Relaxed structures from a DFT study of Ru on Mo's site in MoS2 (R3m)

They can include metastable forms and reference structures, such as a clean host or a free molecule. Learned potentials proposed many of the starting structures, and made any amorphous part.

A periodic cell (Mo15RuS32, charge -2), relaxed in r2SCAN+rVV10:
48
Lattice="6.3508 -3.6667 -6.1949 0 7.3333 -6.1949 6.3508 3.6667 6.1949" pbc="T T T"
S 7.925 0.925 -7.757
S 4.769 6.406 -7.753
S 6.368 3.674 -7.75
Mo 7.901 -0.884 -6.193
Mo 3.198 1.85 -6.2
Mo 6.34 1.839 -6.201
Mo 9.498 1.85 -6.199
Mo 4.769 4.574 -6.2
Mo 7.958 4.596 -6.199
Mo 3.176 7.291 -6.197
Mo 6.363 7.313 -6.199
S 11.281 6.505 -4.772
S 6.296 -1.768 -4.656
S 6.365 3.674 -4.651
S 1.61 6.338 -4.651
S 7.922 0.931 -4.638
S 4.759 0.95 -4.624
S 3.207 3.648 -4.625
S 9.526 3.674 -4.631
S 4.769 6.403 -4.642
S 7.952 6.414 -4.625
S 7.954 -0.92 -1.577
S 6.325 1.821 -1.552
S 9.491 1.85 -1.556
S 11.107 4.618 -1.583
S 3.178 7.34 -1.57
S 6.349 7.296 -1.556
S 9.558 7.312 -1.58
S 3.137 1.817 -1.545
S 12.649 1.895 -1.541
S 4.734 4.565 -1.547
S 7.931 4.58 -1.549
S 7.96 10.006 -1.549
Mo 9.474 0.041 -0.001
Ru 0.274 0.158 0
Mo 4.734 2.73 -0.003
Mo 7.908 2.745 0.001
Mo 11.025 2.838 -0.006
Mo 6.327 5.477 0
Mo 7.972 8.131 -0.004
Mo 4.768 8.185 -0.002
S 3.142 1.818 1.546
S 6.324 1.819 1.549
S 4.73 4.565 1.544
S 7.934 4.581 1.549
S 9.495 1.852 1.553
S 6.35 7.3 1.551
S 4.93 2.839 4.776

A periodic cell (Mo15RuS32, charge -2, atomic moments summing to 1.8 μB), relaxed in r2SCAN+rVV10:
48
Lattice="6.3508 -3.6667 -6.1949 0 7.3333 -6.1949 6.3508 3.6667 6.1949" pbc="T T T"
S 3.203 3.662 -7.759
S 6.378 3.663 -7.756
S 1.728 6.355 -7.826
S 4.822 6.401 -7.768
S 9.536 3.684 -7.74
Mo 7.914 -0.899 -6.211
Mo 6.35 1.831 -6.203
Mo 9.51 1.845 -6.193
Mo 3.2 1.85 -6.201
Mo 1.636 4.575 -6.2
Mo 4.794 4.575 -6.204
Mo 7.949 4.592 -6.188
Mo 11.094 4.583 -6.156
Mo 3.233 7.294 -6.218
Mo 6.372 7.324 -6.198
S 6.297 -1.844 -4.702
S 4.767 0.942 -4.624
S 7.928 0.909 -4.644
S 3.206 3.667 -4.646
S 6.366 3.658 -4.644
S 9.513 3.664 -4.62
S 1.688 6.379 -4.629
S 4.8 6.404 -4.642
S 7.936 6.413 -4.612
S 11.114 6.449 -4.628
S 7.962 -0.917 -1.56
S 3.171 1.838 -1.557
S 6.345 1.837 -1.554
S 1.588 4.592 -1.566
S 11.111 4.609 -1.585
S 9.493 1.844 -1.549
S 12.659 1.846 -1.533
S 4.757 4.596 -1.545
S 7.932 4.604 -1.548
S 6.344 7.366 -1.534
S 11.23 -0.818 -1.408
Ru 0.393 0.059 -0.079
Mo 9.469 0.043 0.029
Mo 4.756 2.753 -0.006
Mo 7.918 2.765 0.003
Mo 11.028 2.826 -0.005
Mo 6.343 5.519 0.006
S 3.164 1.827 1.53
S 6.335 1.837 1.551
S 9.498 1.866 1.561
S 4.754 4.588 1.551
S 7.939 4.606 1.553
S 6.368 7.36 1.555

A periodic cell (Mo15RuS32), relaxed in r2SCAN+rVV10:
48
Lattice="6.3508 -3.6667 -6.1949 0 7.3333 -6.1949 6.3508 3.6667 6.1949" pbc="T T T"
S 6.354 -1.725 -7.768
S 4.762 0.949 -7.738
S 7.942 0.95 -7.738
S 6.351 3.692 -7.728
S 4.733 6.42 -7.727
S 7.969 6.419 -7.728
Ru 6.353 -3.402 -6.174
Mo 4.782 -0.874 -6.183
Mo 7.924 -0.873 -6.183
Mo 3.18 1.842 -6.18
Mo 9.525 1.843 -6.179
Mo 6.352 1.858 -6.181
Mo 4.744 4.588 -6.178
Mo 7.96 4.588 -6.178
Mo 3.138 7.323 -6.175
Mo 6.352 7.325 -6.178
Mo 9.565 7.322 -6.177
S 1.459 6.41 -4.702
S 11.239 6.409 -4.701
S 6.353 -1.704 -4.591
S 4.763 0.947 -4.625
S 7.941 0.948 -4.624
S 3.179 3.655 -4.602
S 6.352 3.689 -4.628
S 9.525 3.656 -4.603
S 4.735 6.418 -4.625
S 7.968 6.418 -4.626
S 3.175 7.324 -1.558
S 9.527 7.324 -1.558
S 3.154 1.82 -1.537
S 6.352 1.819 -1.534
S 9.551 1.82 -1.538
S 4.754 4.553 -1.536
S 7.95 4.553 -1.537
S 6.352 7.251 -1.547
S 4.891 10.075 -1.452
S 7.816 10.074 -1.453
Mo 4.751 2.727 0.016
Mo 7.954 2.727 0.016
Mo 6.352 5.447 0.021
Mo 4.782 8.13 0.018
Mo 7.921 8.131 0.019
S 3.153 1.825 1.571
S 6.353 1.819 1.566
S 9.552 1.824 1.57
S 4.75 4.551 1.573
S 7.954 4.551 1.573
S 6.351 7.254 1.585

A periodic cell (Mo15RuS32, atomic moments summing to 1.8 μB), relaxed in r2SCAN+rVV10:
48
Lattice="6.3508 -3.6667 -6.1949 0 7.3333 -6.1949 6.3508 3.6667 6.1949" pbc="T T T"
S 6.354 -1.794 -7.763
S 6.354 3.669 -7.752
S 4.765 0.921 -7.75
Ru 6.348 -3.565 -6.197
Mo 3.179 1.84 -6.198
Mo 6.355 1.839 -6.198
Mo 4.766 4.585 -6.197
Mo 7.943 4.585 -6.197
Mo 6.354 7.327 -6.198
Mo 9.497 7.331 -6.197
S 1.545 6.444 -4.695
S 11.159 6.44 -4.691
S 6.355 -1.791 -4.633
S 4.766 0.92 -4.646
S 7.944 0.92 -4.646
S 3.182 3.668 -4.635
S 6.355 3.669 -4.643
S 9.527 3.667 -4.636
S 4.776 6.408 -4.631
S 7.933 6.408 -4.631
S 4.775 -0.925 -1.569
S 7.934 -0.925 -1.568
S 3.185 1.83 -1.556
S 6.355 1.832 -1.56
S 9.525 1.83 -1.556
S 1.593 4.587 -1.555
S 4.766 4.578 -1.558
S 7.944 4.578 -1.558
S 3.176 7.333 -1.564
S 6.355 7.316 -1.562
S 9.533 7.333 -1.564
S 1.547 -0.891 -1.504
S 4.807 10.106 -1.507
Mo 3.214 -0.002 -0.002
Mo 4.77 2.747 -0.003
Mo 7.94 2.747 -0.003
Mo 1.602 2.759 -0.004
Mo 11.108 2.759 -0.003
Mo 3.18 5.506 -0.004
Mo 6.355 5.49 -0.002
Mo 4.769 8.207 -0.003
Mo 7.941 8.208 -0.002
S 3.185 1.832 1.553
S 6.355 1.832 1.553
S 9.524 1.831 1.554
S 4.765 4.578 1.553
S 7.945 4.578 1.553
S 6.354 7.316 1.557

A periodic cell (Mo15RuS32, charge +2), relaxed in r2SCAN+rVV10:
48
Lattice="6.3508 -3.6667 -6.1949 0 7.3333 -6.1949 6.3508 3.6667 6.1949" pbc="T T T"
S 4.775 0.926 -7.745
S 3.189 3.675 -7.745
S 6.364 3.674 -7.746
Mo 4.777 -0.909 -6.195
Mo 3.181 1.839 -6.193
Mo 6.365 1.842 -6.191
Mo 1.6 4.597 -6.195
Mo 4.777 4.594 -6.192
Mo 7.952 4.593 -6.193
S 6.367 -1.848 -4.665
S 1.586 6.441 -4.664
S 11.144 6.438 -4.665
S 4.775 0.923 -4.639
S 7.956 0.922 -4.642
S 3.187 3.678 -4.64
S 6.365 3.675 -4.636
S 9.543 3.676 -4.642
S 4.78 6.427 -4.636
S 7.95 6.425 -4.636
S 4.783 -0.91 -1.56
S 7.949 -0.911 -1.56
S 3.194 1.844 -1.562
S 6.367 1.846 -1.563
S 9.539 1.843 -1.56
S 1.604 4.593 -1.552
S 4.781 4.59 -1.56
S 7.952 4.59 -1.559
S 3.191 7.341 -1.551
S 6.366 7.339 -1.559
S 1.588 -0.898 -1.536
S 0.012 1.823 -1.534
Ru 0.014 0.009 -0.004
Mo 3.194 0.009 -0.004
Mo 6.366 0.019 -0.002
Mo 9.535 0.008 -0.002
Mo 1.603 2.757 -0.003
Mo 4.781 2.757 -0.004
Mo 7.952 2.758 -0.002
Mo 3.199 5.505 0
Mo 6.367 5.507 -0.003
Mo 4.78 8.262 -0.001
S 3.194 1.845 1.556
S 6.366 1.846 1.557
S 9.537 1.843 1.559
S 4.783 4.589 1.556
S 7.949 4.59 1.557
S 6.365 7.337 1.559
S 4.793 2.77 4.663

A periodic cell (Mo15RuS32, charge -4), relaxed in r2SCAN+rVV10:
48
Lattice="6.3508 -3.6667 -6.1949 0 7.3333 -6.1949 6.3508 3.6667 6.1949" pbc="T T T"
S 7.924 0.91 -7.741
S 6.359 3.687 -7.709
S 4.768 6.411 -7.745
Mo 7.908 -0.899 -6.176
Mo 6.338 1.828 -6.186
Mo 9.492 1.846 -6.181
Mo 3.221 1.864 -6.183
Mo 1.741 4.425 -6.18
Mo 10.98 4.509 -6.178
Mo 4.706 4.562 -6.18
Mo 8.009 4.575 -6.182
Mo 3.198 7.289 -6.17
Mo 6.365 7.299 -6.184
S 11.27 6.49 -4.757
S 6.359 3.685 -4.656
S 1.605 6.31 -4.654
S 6.297 -1.75 -4.622
S 4.766 0.945 -4.604
S 7.921 0.921 -4.622
S 9.494 3.639 -4.552
S 4.779 6.407 -4.608
S 7.951 6.411 -4.601
S 3.234 3.616 -4.531
S 7.951 -0.92 -1.561
S 11.108 4.609 -1.573
S 3.143 7.297 -1.614
S 9.582 7.276 -1.637
S 3.14 1.806 -1.534
S 6.323 1.822 -1.528
S 9.487 1.848 -1.546
S 12.645 1.894 -1.53
S 4.736 4.577 -1.538
S 7.928 4.598 -1.527
S 6.333 7.356 -1.494
S 7.947 9.985 -1.493
S 4.917 10.155 -1.383
Mo 9.474 0.046 0.02
Ru 0.255 0.171 0.025
Mo 4.729 2.742 0.015
Mo 7.913 2.752 0.02
Mo 11.021 2.837 0.011
Mo 6.319 5.503 0.021
S 6.333 7.36 1.532
S 3.145 1.814 1.575
S 6.324 1.82 1.558
S 9.493 1.854 1.583
S 4.733 4.579 1.572
S 7.933 4.599 1.565

A periodic cell (Mo15RuS32, charge -3, atomic moments summing to 0.9 μB), relaxed in r2SCAN+rVV10:
48
Lattice="6.3508 -3.6667 -6.1949 0 7.3333 -6.1949 6.3508 3.6667 6.1949" pbc="T T T"
S 7.947 0.999 -7.792
S 6.375 3.677 -7.757
S 9.549 3.706 -7.705
S 7.992 6.411 -7.714
S 11.308 6.527 -7.468
Mo 7.902 -0.826 -6.263
Mo 3.235 7.261 -6.269
Mo 3.199 1.847 -6.197
Mo 6.349 1.85 -6.21
Mo 9.509 1.85 -6.188
Mo 4.781 4.576 -6.21
Mo 7.935 4.583 -6.164
Mo 6.365 7.319 -6.197
Mo 11.093 4.568 -6.089
Mo 9.495 7.329 -6.088
S 6.331 -1.828 -4.75
S 7.925 0.924 -4.651
S 1.582 6.405 -4.747
S 4.768 6.406 -4.654
S 4.774 0.942 -4.63
S 9.49 3.634 -4.592
S 3.204 3.664 -4.635
S 6.34 3.66 -4.636
S 7.899 6.401 -4.589
S 10.945 6.325 -4.434
S 12.678 2.004 -1.662
S 8.078 9.972 -1.673
S 4.841 -0.945 -1.596
S 3.181 1.845 -1.582
S 6.365 1.828 -1.552
S 11.107 4.615 -1.583
S 9.548 7.311 -1.575
S 9.52 1.794 -1.514
S 4.76 4.595 -1.542
S 7.934 4.58 -1.532
S 6.313 7.348 -1.512
Ru 0.515 0.285 -0.248
Mo 4.761 2.746 -0.018
Mo 7.934 2.742 0.02
Mo 11.066 2.827 -0.012
Mo 6.34 5.499 0.021
Mo 7.978 8.179 -0.01
S 3.138 1.814 1.477
S 6.328 1.827 1.552
S 9.542 1.86 1.578
S 4.748 4.564 1.556
S 7.947 4.586 1.563
S 6.38 7.336 1.575

A periodic cell (Mo15RuS32, charge -1, atomic moments summing to 0.9 μB), relaxed in r2SCAN+rVV10:
48
Lattice="6.3508 -3.6667 -6.1949 0 7.3333 -6.1949 6.3508 3.6667 6.1949" pbc="T T T"
S 6.357 -1.723 -7.79
S 4.764 0.938 -7.756
S 7.94 0.943 -7.754
S 6.353 3.683 -7.751
Ru 6.436 -3.415 -6.196
Mo 4.767 -0.878 -6.2
Mo 7.934 -0.878 -6.197
Mo 3.187 1.842 -6.199
Mo 9.519 1.848 -6.199
Mo 6.347 1.854 -6.2
Mo 4.752 4.583 -6.199
Mo 7.951 4.589 -6.198
Mo 3.166 7.317 -6.196
Mo 6.351 7.317 -6.198
Mo 9.498 7.331 -6.195
S 1.504 6.397 -4.712
S 11.246 6.452 -4.743
S 6.356 -1.716 -4.605
S 4.765 0.937 -4.643
S 7.939 0.945 -4.642
S 3.188 3.652 -4.623
S 6.352 3.683 -4.646
S 9.526 3.667 -4.627
S 4.748 6.41 -4.64
S 7.943 6.407 -4.629
S 4.747 -0.921 -1.559
S 7.945 -0.925 -1.569
S 3.162 1.821 -1.552
S 6.349 1.821 -1.553
S 9.538 1.828 -1.551
S 4.752 4.562 -1.554
S 7.947 4.561 -1.555
S 3.175 7.333 -1.574
S 6.352 7.272 -1.566
S 9.539 7.318 -1.58
S 4.894 10.12 -1.452
S 7.856 10.065 -1.488
Mo 4.754 2.734 -0.002
Mo 7.943 2.734 -0.001
Mo 6.347 5.463 0
Mo 7.94 8.13 -0.005
Mo 4.779 8.154 -0.004
S 6.348 1.821 1.549
S 3.163 1.823 1.551
S 9.539 1.829 1.55
S 4.75 4.562 1.552
S 7.949 4.562 1.553
S 6.352 7.277 1.559

A periodic cell (Mo15RuS32, charge -1, atomic moments summing to 2.7 μB), relaxed in r2SCAN+rVV10:
48
Lattice="6.3508 -3.6667 -6.1949 0 7.3333 -6.1949 6.3508 3.6667 6.1949" pbc="T T T"
S 6.351 -1.829 -7.707
S 4.767 0.921 -7.741
S 7.937 0.921 -7.741
S 3.189 3.662 -7.741
S 6.352 3.661 -7.738
S 9.514 3.663 -7.741
S 1.581 6.421 -7.699
S 4.776 6.408 -7.743
S 7.928 6.408 -7.744
S 11.124 6.421 -7.698
Ru 6.353 -3.641 -6.18
Mo 4.736 -0.889 -6.177
Mo 3.191 1.84 -6.179
Mo 6.352 1.832 -6.18
Mo 9.513 1.841 -6.178
Mo 1.61 4.546 -6.177
Mo 11.094 4.546 -6.177
Mo 4.771 4.578 -6.18
Mo 7.933 4.578 -6.18
Mo 6.352 7.323 -6.179
S 1.581 6.421 -4.655
S 11.124 6.422 -4.655
S 6.352 -1.831 -4.647
S 4.77 0.923 -4.615
S 7.934 0.922 -4.616
S 3.192 3.664 -4.615
S 6.352 3.663 -4.623
S 9.512 3.664 -4.615
S 4.775 6.407 -4.615
S 7.929 6.407 -4.614
S 3.184 1.838 -1.536
S 6.352 1.832 -1.538
S 9.52 1.838 -1.536
S 4.763 4.586 -1.534
S 7.941 4.586 -1.534
S 6.352 7.334 -1.534
Mo 3.223 0.009 0.016
Mo 9.481 0.009 0.016
Mo 4.77 2.75 0.017
Mo 7.934 2.75 0.018
Mo 1.616 2.777 0.017
Mo 6.352 5.499 0.019
S 3.185 1.837 1.572
S 6.352 1.832 1.572
S 9.519 1.837 1.573
S 4.761 4.586 1.571
S 7.943 4.586 1.571
S 6.352 7.336 1.572

A periodic cell (Mo15RuS32, charge +1, atomic moments summing to 0.9 μB), relaxed in r2SCAN+rVV10:
48
Lattice="6.3508 -3.6667 -6.1949 0 7.3333 -6.1949 6.3508 3.6667 6.1949" pbc="T T T"
S 6.352 -1.793 -7.735
S 4.761 0.932 -7.731
S 7.943 0.931 -7.731
S 3.178 3.662 -7.74
S 6.352 3.675 -7.729
S 4.753 6.416 -7.733
S 7.95 6.416 -7.733
Ru 6.352 -3.545 -6.178
Mo 4.769 -0.899 -6.18
Mo 7.935 -0.899 -6.18
Mo 3.172 1.836 -6.177
Mo 6.352 1.844 -6.177
Mo 9.533 1.837 -6.177
Mo 4.757 4.586 -6.177
Mo 7.947 4.586 -6.177
Mo 3.163 7.33 -6.178
Mo 6.352 7.335 -6.178
Mo 9.541 7.33 -6.179
S 1.528 6.423 -4.666
S 11.175 6.423 -4.665
S 6.352 -1.791 -4.624
S 4.761 0.929 -4.624
S 7.943 0.929 -4.624
S 3.177 3.663 -4.613
S 6.352 3.676 -4.622
S 9.527 3.664 -4.614
S 4.753 6.417 -4.622
S 7.951 6.417 -4.623
S 3.169 1.828 -1.54
S 6.352 1.83 -1.54
S 9.535 1.829 -1.54
S 4.762 4.569 -1.539
S 7.942 4.569 -1.539
S 3.176 7.33 -1.545
S 6.352 7.298 -1.543
S 4.823 10.088 -1.495
S 7.881 10.087 -1.495
Mo 4.759 2.74 0.016
Mo 7.944 2.74 0.016
Mo 6.352 5.475 0.018
Mo 4.771 8.196 0.017
Mo 7.933 8.196 0.017
S 3.17 1.83 1.573
S 6.352 1.829 1.571
S 9.534 1.83 1.574
S 4.761 4.568 1.574
S 7.943 4.568 1.574
S 6.352 7.298 1.579

A periodic cell (Mo31RuS64, charge -2), relaxed in r2SCAN+rVV10:
96
Lattice="-12.7017 0 0 -6.3508 -11 0 -6.3508 -3.6667 12.3898" pbc="T T T"
Mo -9.572 -10.958 0.005
Ru -18.805 -10.858 0.006
Mo -14.315 -8.261 0.005
Mo -11.138 -8.249 0.005
Mo -8.017 -8.173 0.004
Mo -4.793 -8.226 0.004
Mo -12.715 -5.516 0.005
Mo -9.512 -5.489 0.003
Mo -6.355 -5.49 0.002
Mo -3.188 -5.484 0.003
Mo -14.281 -2.806 0.004
Mo -11.087 -2.85 0.004
Mo -7.933 -2.755 0.002
Mo -4.743 -2.736 0.002
Mo -9.523 -0.033 0.004
Mo -6.346 -0.015 0.004
S -1.441 -0.829 1.451
S -15.904 -9.179 1.552
S -12.725 -9.174 1.556
S -9.551 -9.147 1.557
S -6.394 -9.111 1.56
S -14.31 -6.427 1.556
S -11.121 -6.417 1.559
S -7.942 -6.382 1.576
S -4.771 -6.402 1.559
S -12.699 -3.692 1.557
S -9.5 -3.682 1.575
S -6.336 -3.656 1.551
S -3.171 -3.652 1.572
S -11.086 -0.978 1.563
S -7.932 -0.926 1.559
S -4.75 -0.915 1.572
S -19.045 -10.994 4.63
S -15.872 -10.996 4.637
S -12.697 -10.997 4.636
S -9.518 -10.996 4.634
S -17.461 -8.245 4.636
S -14.285 -8.245 4.636
S -11.108 -8.243 4.637
S -7.934 -8.244 4.639
S -15.873 -5.493 4.636
S -12.695 -5.495 4.636
S -9.521 -5.494 4.641
S -6.346 -5.494 4.639
S -14.284 -2.741 4.634
S -11.109 -2.746 4.639
S -7.933 -2.745 4.639
S -4.759 -2.746 4.637
Mo -19.048 -12.823 6.191
Mo -15.872 -12.829 6.192
Mo -12.695 -12.83 6.195
Mo -9.521 -12.828 6.191
Mo -20.631 -10.081 6.191
Mo -17.463 -10.08 6.191
Mo -14.284 -10.078 6.192
Mo -11.108 -10.079 6.189
Mo -15.872 -7.327 6.192
Mo -12.696 -7.328 6.191
Mo -9.522 -7.326 6.196
Mo -6.346 -7.328 6.193
Mo -14.285 -4.578 6.189
Mo -11.108 -4.58 6.196
Mo -7.932 -4.578 6.195
Mo -4.759 -4.578 6.195
S -15.872 -10.994 7.747
S -12.696 -10.994 7.747
S -9.521 -10.995 7.746
S -17.459 -8.245 7.747
S -14.284 -8.245 7.746
S -11.11 -8.246 7.748
S -7.934 -8.247 7.749
S -15.871 -5.494 7.748
S -12.699 -5.495 7.749
S -14.285 -2.745 7.746
S -11.111 -2.744 7.749
S -19.047 -10.994 7.751
S -9.518 -5.493 7.755
S -6.345 -5.495 7.752
S -7.934 -2.744 7.751
S -4.758 -2.745 7.753
S -22.254 -12.845 10.847
S -19.076 -12.839 10.844
S -15.903 -12.813 10.842
S -12.745 -12.78 10.84
S -20.66 -10.095 10.843
S -17.472 -10.084 10.841
S -11.121 -10.07 10.837
S -14.294 -10.05 10.82
S -19.05 -7.36 10.842
S -15.853 -7.349 10.821
S -12.687 -7.322 10.844
S -9.519 -7.319 10.824
S -17.439 -4.644 10.838
S -14.283 -4.591 10.837
S -11.1 -4.579 10.825
S -7.791 -4.495 10.951

A periodic cell (Mo31RuS64), relaxed in r2SCAN+rVV10:
96
Lattice="-12.7017 0 0 -6.3508 -11 0 -6.3508 -3.6667 12.3898" pbc="T T T"
Ru -6.351 -10.73 0.002
Mo -14.302 -8.269 0
Mo -11.099 -8.269 0
Mo -4.782 -8.205 -0.001
Mo -12.702 -5.551 0.001
Mo -9.525 -5.492 -0.001
Mo -6.351 -5.473 -0.001
Mo -3.176 -5.492 0
Mo -14.265 -2.858 0.001
Mo -11.139 -2.858 0.001
Mo -7.956 -2.743 0
Mo -4.747 -2.743 0
Mo -9.565 -0.008 0.001
Mo -6.351 -0.006 0.001
Mo -3.138 -0.009 0
S -11.23 -0.915 1.486
S -1.472 -0.915 1.486
S -15.9 -9.176 1.553
S -12.701 -9.178 1.552
S -9.503 -9.177 1.552
S -6.35 -9.049 1.594
S -14.302 -6.445 1.557
S -11.101 -6.445 1.557
S -7.94 -6.38 1.558
S -4.761 -6.38 1.558
S -12.702 -3.742 1.565
S -9.528 -3.67 1.573
S -3.175 -3.669 1.573
S -6.352 -3.642 1.551
S -7.966 -0.912 1.551
S -4.736 -0.912 1.551
S -19.053 -10.995 4.641
S -15.88 -10.998 4.637
S -12.702 -10.998 4.638
S -9.523 -10.998 4.638
S -17.463 -8.245 4.643
S -14.29 -8.246 4.641
S -11.113 -8.246 4.641
S -7.94 -8.245 4.643
S -15.877 -5.497 4.642
S -12.702 -5.497 4.641
S -9.527 -5.497 4.642
S -6.351 -5.497 4.641
S -14.289 -2.745 4.639
S -11.115 -2.745 4.639
S -7.938 -2.746 4.64
S -4.764 -2.747 4.64
Mo -19.053 -12.829 6.195
Mo -15.877 -12.831 6.194
Mo -12.702 -12.83 6.195
Mo -9.526 -12.831 6.194
Mo -17.465 -10.08 6.195
Mo -14.291 -10.081 6.192
Mo -11.113 -10.081 6.192
Mo -7.938 -10.08 6.195
Mo -15.877 -7.329 6.198
Mo -12.702 -7.33 6.195
Mo -9.527 -7.328 6.198
Mo -6.351 -7.33 6.196
Mo -14.29 -4.579 6.195
Mo -11.114 -4.579 6.195
Mo -7.938 -4.58 6.195
Mo -4.764 -4.58 6.195
S -15.877 -10.997 7.748
S -12.702 -10.995 7.747
S -9.527 -10.997 7.748
S -14.289 -8.248 7.749
S -11.115 -8.248 7.749
S -6.351 -5.498 7.75
S -14.29 -2.746 7.75
S -11.114 -2.745 7.75
S -7.939 -2.747 7.75
S -19.053 -10.996 7.75
S -17.465 -8.248 7.751
S -7.939 -8.248 7.751
S -15.879 -5.494 7.753
S -12.702 -5.496 7.75
S -9.525 -5.494 7.753
S -4.763 -2.747 7.75
S -22.25 -12.844 10.838
S -19.052 -12.845 10.84
S -15.854 -12.845 10.838
S -12.701 -12.719 10.796
S -20.652 -10.111 10.835
S -17.453 -10.111 10.834
S -14.291 -10.047 10.831
S -11.112 -10.046 10.831
S -19.053 -7.408 10.828
S -15.881 -7.335 10.818
S -12.703 -7.307 10.838
S -9.524 -7.335 10.818
S -14.317 -4.578 10.84
S -11.087 -4.578 10.839
S -17.58 -4.582 10.908
S -7.823 -4.582 10.908
Mo -14.269 -11.872 12.388

A periodic cell (Mo31RuS64, charge +2), relaxed in r2SCAN+rVV10:
96
Lattice="-12.7017 0 0 -6.3508 -11 0 -6.3508 -3.6667 12.3898" pbc="T T T"
S -6.351 -9.185 1.532
S -11.13 -0.906 1.531
S -1.572 -0.907 1.532
S -15.877 -9.166 1.552
S -12.701 -9.163 1.554
S -9.526 -9.167 1.553
S -14.286 -6.418 1.554
S -11.117 -6.418 1.555
S -7.939 -6.416 1.552
S -4.763 -6.417 1.551
S -12.702 -3.666 1.553
S -9.527 -3.666 1.552
S -6.351 -3.666 1.554
S -3.175 -3.666 1.551
S -7.939 -0.916 1.551
S -4.763 -0.916 1.552
S -19.053 -11 4.645
S -15.878 -11 4.642
S -12.702 -11 4.643
S -9.526 -11 4.642
S -11.114 -8.25 4.644
S -17.466 -8.25 4.642
S -14.29 -8.25 4.644
S -7.938 -8.25 4.642
S -15.877 -5.5 4.643
S -12.702 -5.5 4.644
S -9.526 -5.5 4.643
S -6.351 -5.5 4.642
S -14.29 -2.749 4.642
S -11.113 -2.749 4.642
S -7.939 -2.749 4.642
S -4.763 -2.749 4.642
Mo -17.465 -10.083 6.197
Mo -14.289 -10.084 6.197
Mo -11.114 -10.084 6.197
Mo -7.939 -10.083 6.197
Mo -15.878 -7.333 6.197
Mo -12.701 -7.333 6.198
Mo -9.525 -7.333 6.197
Mo -6.351 -7.333 6.196
Mo -14.29 -4.583 6.197
Mo -11.113 -4.583 6.197
Mo -7.938 -4.583 6.195
Mo -4.763 -4.583 6.195
Mo -12.701 -1.833 6.197
Mo -9.526 -1.833 6.196
Mo -6.351 -1.833 6.195
Mo -3.175 -1.833 6.196
S -6.351 -5.5 7.749
S -7.939 -2.749 7.749
S -4.763 -2.749 7.749
S -19.052 -11 7.751
S -15.878 -11 7.751
S -12.702 -11.002 7.753
S -9.526 -11 7.751
S -14.29 -8.25 7.751
S -11.113 -8.25 7.751
S -17.465 -8.25 7.751
S -7.938 -8.25 7.751
S -15.879 -5.498 7.753
S -12.702 -5.499 7.751
S -9.524 -5.498 7.753
S -14.289 -2.749 7.751
S -11.114 -2.749 7.751
S -22.227 -12.832 10.826
S -19.052 -12.83 10.827
S -15.877 -12.833 10.827
S -12.702 -12.849 10.846
S -20.637 -10.084 10.827
S -17.467 -10.085 10.827
S -14.29 -10.082 10.83
S -11.114 -10.082 10.83
S -19.053 -7.334 10.826
S -15.877 -7.334 10.83
S -12.702 -7.333 10.828
S -9.527 -7.334 10.83
S -17.479 -4.575 10.846
S -14.288 -4.583 10.83
S -11.115 -4.583 10.83
S -7.925 -4.575 10.846
Mo -19.053 -14.66 12.385
Mo -20.639 -11.916 12.385
Mo -17.464 -11.916 12.385
Mo -14.287 -11.914 12.384
Mo -11.117 -11.916 12.384
Mo -22.222 -9.17 12.385
Mo -19.052 -9.167 12.385
Mo -15.883 -9.17 12.386
Mo -12.702 -9.165 12.386
Mo -17.462 -6.415 12.384
Mo -14.289 -6.417 12.385
Mo -11.115 -6.418 12.385
Mo -7.941 -6.414 12.384
Mo -15.877 -3.669 12.383
Mo -9.527 -3.67 12.384
Ru -6.351 -3.666 12.383
